Computed properties of Nb2Ru4NiAl3 (Amm2)

This crystal was derived from Nb2Ru4CoAl3 (Amm2; itself made from RuAl by substitution) by replacing Co by Ni.

Method
We optimised the atoms and lattice with plane-wave PBEsol in GPAW, keeping the symmetry. For comparison we relaxed it with the machine-learned potential MACE-MPA-0.

Computing times, on virtual CPUs of a shared server
Method | k-points | One run
PBEsol (GPAW) | 11×8×8 | 9.4 min on 8 CPUs
MACE-MPA-0 | n/a | under 1 s on 1 CPU
One run is the wall time to compute the 10-atom cell from scratch, at fixed geometry with those k-points, plus any analysis of its bands, orbitals and charges, which differs between methods.

The density of states is a broadened average over interpolated bands, and can be 20% or more from the value at the Fermi level itself. The properties listed below are for a state with no moment on Ni.

Structure
Orthorhombic, Amm2 (No. 38), with a = 3.080 Å, b = 4.247 Å, c = 21.345 Å
Al 2a (0, 0, 0.0053), 2a (0, 0, 0.1956), 2a (0, 0, 0.6018)
Ni 2b (1/2, 0, 0.6970)
Nb 2a (0, 0, 0.4050), 2a (0, 0, 0.7955)
Ru 2b (1/2, 0, 0.9003), 2b (1/2, 0, 0.2957), 2b (1/2, 0, 0.1019), 2b (1/2, 0, 0.5019)

Properties
Method | Formation energy (eV/atom) | Volume per atom (Å³) | Bulk modulus (GPa) | Density of states at E_F (states/eV per atom)
PBEsol | −0.502 | 13.96 | n/a | 0.42
MACE-MPA-0 | −0.509 | 14.41 | 208 | n/a

It has no band gap in PBEsol, and the states at the Fermi level are mainly Ru d and Nb d.

Stability
At 0 K, MACE-MPA-0 finds no imaginary vibration in a supercell of 80 atoms.